Relaxed structures: Sr2Sb2O7

In Sr2Sb2O7, a fraction x of the Sr atoms was replaced by Ba. Every composition used one cell of 22 atoms with 4 of these sites, and the atoms and the lattice relaxed.

Sr2Sb2O7 (Cmcm), unstable to distortion according to a learned potential, relaxed in PBEsol (VASP):
{"group": "Cmcm", "cell": {"a": 3.964, "b": 27.469, "c": 5.69}, "sites": [["O", "4a", 0, 0, 0], ["O", "4c", 0, 0.355, 0.25], ["O", "4c", 0, 0.4553, 0.75], ["O", "8f", 0, 0.097, 0.5218], ["O", "8f", 0, 0.2051, 0.5071], ["Sb", "4c", 0, 0.054, 0.25], ["Sb", "4c", 0, 0.1567, 0.75], ["Sr", "4c", 0, 0.284, 0.75], ["Sr", "4c", 0, 0.4466, 0.25]]}

BaSr3Sb4O14 (Amm2), unstable to distortion according to a learned potential, relaxed in PBEsol (VASP):
{"group": "Amm2", "cell": {"a": 5.741, "b": 3.993, "c": 27.588}, "sites": [["Ba", "2a", 0, 0, 0.7127], ["O", "2a", 0, 0, 0.3557], ["O", "2a", 0, 0, 0.5447], ["O", "2b", 0.5, 0, 0.4552], ["O", "2b", 0.5, 0, 0.6437], ["O", "4c", 0.2267, 0, 0.904], ["O", "4c", 0.245, 0, 0.7969], ["O", "4c", 0.2515, 0, 0.0003], ["O", "4c", 0.2684, 0, 0.2047], ["O", "4c", 0.27, 0, 0.0967], ["Sb", "2a", 0, 0, 0.0534], ["Sb", "2a", 0, 0, 0.8443], ["Sb", "2b", 0.5, 0, 0.1549], ["Sb", "2b", 0.5, 0, 0.9461], ["Sr", "2a", 0, 0, 0.4467], ["Sr", "2b", 0.5, 0, 0.2848], ["Sr", "2b", 0.5, 0, 0.5525]]}

BaSrSb2O7 (Amm2), relaxed in PBEsol (VASP):
{"group": "Amm2", "cell": {"a": 5.764, "b": 4.016, "c": 27.64}, "sites": [["Ba", "2a", 0, 0, 0.4477], ["Ba", "2a", 0, 0, 0.7117], ["O", "2a", 0, 0, 0.3521], ["O", "2a", 0, 0, 0.5486], ["O", "2b", 0.5, 0, 0.4558], ["O", "2b", 0.5, 0, 0.6445], ["O", "4c", 0.2347, 0, 0.9017], ["O", "4c", 0.2449, 0, 0.7957], ["O", "4c", 0.2538, 0, 0.0014], ["O", "4c", 0.2682, 0, 0.205], ["O", "4c", 0.2711, 0, 0.0974], ["Sb", "2a", 0, 0, 0.0547], ["Sb", "2a", 0, 0, 0.8427], ["Sb", "2b", 0.5, 0, 0.1554], ["Sb", "2b", 0.5, 0, 0.946], ["Sr", "2b", 0.5, 0, 0.285], ["Sr", "2b", 0.5, 0, 0.5535]]}

Ba3SrSb4O14 (Amm2), relaxed in PBEsol (VASP):
{"group": "Amm2", "cell": {"a": 5.788, "b": 4.042, "c": 27.682}, "sites": [["Ba", "2a", 0, 0, 0.4473], ["Ba", "2b", 0.5, 0, 0.2891], ["Ba", "2b", 0.5, 0, 0.5532], ["O", "2a", 0, 0, 0.3516], ["O", "2a", 0, 0, 0.5479], ["O", "2b", 0.5, 0, 0.4517], ["O", "2b", 0.5, 0, 0.6488], ["O", "4c", 0.2319, 0, 0.7937], ["O", "4c", 0.2366, 0, 0.9002], ["O", "4c", 0.2493, 0, 0.9996], ["O", "4c", 0.2551, 0, 0.2047], ["O", "4c", 0.2666, 0, 0.099], ["Sb", "2a", 0, 0, 0.0554], ["Sb", "2a", 0, 0, 0.843], ["Sb", "2b", 0.5, 0, 0.1579], ["Sb", "2b", 0.5, 0, 0.9451], ["Sr", "2a", 0, 0, 0.7144]]}

Ba2Sb2O7 (Cmcm), relaxed in PBEsol (VASP):
{"group": "Cmcm", "cell": {"a": 4.067, "b": 27.861, "c": 5.831}, "sites": [["Ba", "4c", 0, 0.2891, 0.75], ["Ba", "4c", 0, 0.4477, 0.25], ["O", "4a", 0, 0, 0], ["O", "4c", 0, 0.3527, 0.25], ["O", "4c", 0, 0.452, 0.75], ["O", "8f", 0, 0.0985, 0.5152], ["O", "8f", 0, 0.2039, 0.5159], ["Sb", "4c", 0, 0.0547, 0.25], ["Sb", "4c", 0, 0.1558, 0.75]]}
